Relaxed structures: PtCu3

In PtCu3, one Cu atom in 24 was replaced by Zr, Hf or Re. All runs used one cell of 32 atoms, in which the atoms and the lattice relaxed.

Zr substituting for Cu in PtCu3 (Pm-3m), 1 in 24, relaxed in r2SCAN:
{"group": "P4/mmm", "cell": {"a": 7.423, "c": 7.436}, "sites": [["Cu", "1b", 0, 0, 0.5], ["Cu", "1c", 0.5, 0.5, 0], ["Cu", "1d", 0.5, 0.5, 0.5], ["Cu", "2e", 0, 0.5, 0.5], ["Cu", "2f", 0, 0.5, 0], ["Cu", "8s", 0, 0.2592, 0.2585], ["Cu", "8t", 0.2528, 0.5, 0.2504], ["Pt", "4j", 0.2533, 0.2533, 0], ["Pt", "4k", 0.2525, 0.2525, 0.5], ["Zr", "1a", 0, 0, 0]]}

Zr substituting for Cu in PtCu3 (Pm-3m), 1 in 24, relaxed in PBEsol:
{"group": "P4/mmm", "cell": {"a": 7.391, "c": 7.392}, "sites": [["Cu", "1b", 0, 0, 0.5], ["Cu", "1c", 0.5, 0.5, 0], ["Cu", "1d", 0.5, 0.5, 0.5], ["Cu", "2e", 0, 0.5, 0.5], ["Cu", "2f", 0, 0.5, 0], ["Cu", "8s", 0, 0.2587, 0.2578], ["Cu", "8t", 0.2527, 0.5, 0.2504], ["Pt", "4j", 0.2533, 0.2533, 0], ["Pt", "4k", 0.2523, 0.2523, 0.5], ["Zr", "1a", 0, 0, 0]]}

Zr substituting for Cu in PtCu3 (Pm-3m), 1 in 24, relaxed in HISS:
{"group": "P4/mmm", "cell": {"a": 7.46, "c": 7.488}, "sites": [["Cu", "1b", 0, 0, 0.5], ["Cu", "1c", 0.5, 0.5, 0], ["Cu", "1d", 0.5, 0.5, 0.5], ["Cu", "2e", 0, 0.5, 0.5], ["Cu", "2f", 0, 0.5, 0], ["Cu", "8s", 0, 0.2588, 0.259], ["Cu", "8t", 0.253, 0.5, 0.2498], ["Pt", "4j", 0.251, 0.251, 0], ["Pt", "4k", 0.2526, 0.2526, 0.5], ["Zr", "1a", 0, 0, 0]]}

Zr substituting for Cu in PtCu3 (Pm-3m), 1 in 24, relaxed in HSE06:
{"group": "P4/mmm", "cell": {"a": 7.47, "c": 7.501}, "sites": [["Cu", "1b", 0, 0, 0.5], ["Cu", "1c", 0.5, 0.5, 0], ["Cu", "1d", 0.5, 0.5, 0.5], ["Cu", "2e", 0, 0.5, 0.5], ["Cu", "2f", 0, 0.5, 0], ["Cu", "8s", 0, 0.2585, 0.2588], ["Cu", "8t", 0.253, 0.5, 0.2498], ["Pt", "4j", 0.2514, 0.2514, 0], ["Pt", "4k", 0.2525, 0.2525, 0.5], ["Zr", "1a", 0, 0, 0]]}

Hf substituting for Cu in PtCu3 (Pm-3m), 1 in 24, relaxed in r2SCAN:
{"group": "P4/mmm", "cell": {"a": 7.41, "c": 7.447}, "sites": [["Cu", "1b", 0, 0, 0.5], ["Cu", "1c", 0.5, 0.5, 0], ["Cu", "1d", 0.5, 0.5, 0.5], ["Cu", "2e", 0, 0.5, 0.5], ["Cu", "2f", 0, 0.5, 0], ["Cu", "8s", 0, 0.2577, 0.258], ["Cu", "8t", 0.2526, 0.5, 0.2503], ["Hf", "1a", 0, 0, 0], ["Pt", "4j", 0.2525, 0.2525, 0], ["Pt", "4k", 0.2525, 0.2525, 0.5]]}

Hf substituting for Cu in PtCu3 (Pm-3m), 1 in 24, relaxed in PBEsol:
{"group": "P4/mmm", "cell": {"a": 7.379, "c": 7.402}, "sites": [["Cu", "1b", 0, 0, 0.5], ["Cu", "1c", 0.5, 0.5, 0], ["Cu", "1d", 0.5, 0.5, 0.5], ["Cu", "2e", 0, 0.5, 0.5], ["Cu", "2f", 0, 0.5, 0], ["Cu", "8s", 0, 0.2575, 0.2574], ["Cu", "8t", 0.2525, 0.5, 0.2504], ["Hf", "1a", 0, 0, 0], ["Pt", "4j", 0.2528, 0.2528, 0], ["Pt", "4k", 0.2522, 0.2522, 0.5]]}

Hf substituting for Cu in PtCu3 (Pm-3m), 1 in 24, relaxed in HISS:
{"group": "P4/mmm", "cell": {"a": 7.444, "c": 7.51}, "sites": [["Cu", "1b", 0, 0, 0.5], ["Cu", "1c", 0.5, 0.5, 0], ["Cu", "1d", 0.5, 0.5, 0.5], ["Cu", "2e", 0, 0.5, 0.5], ["Cu", "2f", 0, 0.5, 0], ["Cu", "8s", 0, 0.2575, 0.2587], ["Cu", "8t", 0.2528, 0.5, 0.2499], ["Hf", "1a", 0, 0, 0], ["Pt", "4j", 0.2506, 0.2506, 0], ["Pt", "4k", 0.2525, 0.2525, 0.5]]}

Hf substituting for Cu in PtCu3 (Pm-3m), 1 in 24, relaxed in HSE06:
{"group": "P4/mmm", "cell": {"a": 7.456, "c": 7.52}, "sites": [["Cu", "1b", 0, 0, 0.5], ["Cu", "1c", 0.5, 0.5, 0], ["Cu", "1d", 0.5, 0.5, 0.5], ["Cu", "2e", 0, 0.5, 0.5], ["Cu", "2f", 0, 0.5, 0], ["Cu", "8s", 0, 0.2574, 0.2585], ["Cu", "8t", 0.2528, 0.5, 0.2499], ["Hf", "1a", 0, 0, 0], ["Pt", "4j", 0.251, 0.251, 0], ["Pt", "4k", 0.2525, 0.2525, 0.5]]}

Re substituting for Cu in PtCu3 (Pm-3m), 1 in 24, relaxed in r2SCAN:
{"group": "P4/mmm", "cell": {"a": 7.387, "c": 7.394}, "sites": [["Cu", "1b", 0, 0, 0.5], ["Cu", "1c", 0.5, 0.5, 0], ["Cu", "1d", 0.5, 0.5, 0.5], ["Cu", "2e", 0, 0.5, 0.5], ["Cu", "2f", 0, 0.5, 0], ["Cu", "8s", 0, 0.2494, 0.2548], ["Cu", "8t", 0.2513, 0.5, 0.2481], ["Pt", "4j", 0.2484, 0.2484, 0], ["Pt", "4k", 0.2529, 0.2529, 0.5], ["Re", "1a", 0, 0, 0]]}

Re substituting for Cu in PtCu3 (Pm-3m), 1 in 24, relaxed in PBEsol:
{"group": "P4/mmm", "cell": {"a": 7.353, "c": 7.36}, "sites": [["Cu", "1b", 0, 0, 0.5], ["Cu", "1c", 0.5, 0.5, 0], ["Cu", "1d", 0.5, 0.5, 0.5], ["Cu", "2e", 0, 0.5, 0.5], ["Cu", "2f", 0, 0.5, 0], ["Cu", "8s", 0, 0.2495, 0.2544], ["Cu", "8t", 0.2513, 0.5, 0.2483], ["Pt", "4j", 0.2486, 0.2486, 0], ["Pt", "4k", 0.2528, 0.2528, 0.5], ["Re", "1a", 0, 0, 0]]}

Re substituting for Cu in PtCu3 (Pm-3m), 1 in 24, relaxed in HISS:
{"group": "P4/mmm", "cell": {"a": 7.4, "c": 7.489}, "sites": [["Cu", "1b", 0, 0, 0.5], ["Cu", "1c", 0.5, 0.5, 0], ["Cu", "1d", 0.5, 0.5, 0.5], ["Cu", "2e", 0, 0.5, 0.5], ["Cu", "2f", 0, 0.5, 0], ["Cu", "8s", 0, 0.2491, 0.2565], ["Cu", "8t", 0.251, 0.5, 0.2472], ["Pt", "4j", 0.2444, 0.2444, 0], ["Pt", "4k", 0.2534, 0.2534, 0.5], ["Re", "1a", 0, 0, 0]]}

Re substituting for Cu in PtCu3 (Pm-3m), 1 in 24, relaxed in HSE06:
{"group": "P4/mmm", "cell": {"a": 7.425, "c": 7.474}, "sites": [["Cu", "1b", 0, 0, 0.5], ["Cu", "1c", 0.5, 0.5, 0], ["Cu", "1d", 0.5, 0.5, 0.5], ["Cu", "2e", 0, 0.5, 0.5], ["Cu", "2f", 0, 0.5, 0], ["Cu", "8s", 0, 0.2488, 0.2558], ["Cu", "8t", 0.251, 0.5, 0.2473], ["Pt", "4j", 0.2454, 0.2454, 0], ["Pt", "4k", 0.2534, 0.2534, 0.5], ["Re", "1a", 0, 0, 0]]}
